Relaxed structures: AuGa3

In AuGa3, every Ga atom was replaced by Li, Al or Sn. Each began in the structure of AuGa3, and the atoms and the lattice relaxed within its symmetry.

AuGa3 (Fm-3m), unstable to distortion according to a learned potential, relaxed in PBE (GPAW):
{"group": "Fm-3m", "cell": {"a": 6.682}, "sites": [["Au", "4a", 0, 0, 0], ["Ga", "4b", 0, 0, 0.5], ["Ga", "8c", 0.25, 0.25, 0.25]]}

AuLi3 (Fm-3m), relaxed in PBE (GPAW):
{"group": "Fm-3m", "cell": {"a": 6.321}, "sites": [["Au", "4a", 0, 0, 0], ["Li", "4b", 0, 0, 0.5], ["Li", "8c", 0.25, 0.25, 0.25]]}

AuAl3 (Fm-3m), unstable to distortion according to a learned potential, relaxed in PBE (GPAW):
{"group": "Fm-3m", "cell": {"a": 6.522}, "sites": [["Al", "4b", 0, 0, 0.5], ["Al", "8c", 0.25, 0.25, 0.25], ["Au", "4a", 0, 0, 0]]}

AuAl3 (Fm-3m), held on the lattice of AuGa3, relaxed in PBE (GPAW):
{"group": "Fm-3m", "cell": {"a": 6.682}, "sites": [["Al", "4b", 0, 0, 0.5], ["Al", "8c", 0.25, 0.25, 0.25], ["Au", "4a", 0, 0, 0]]}
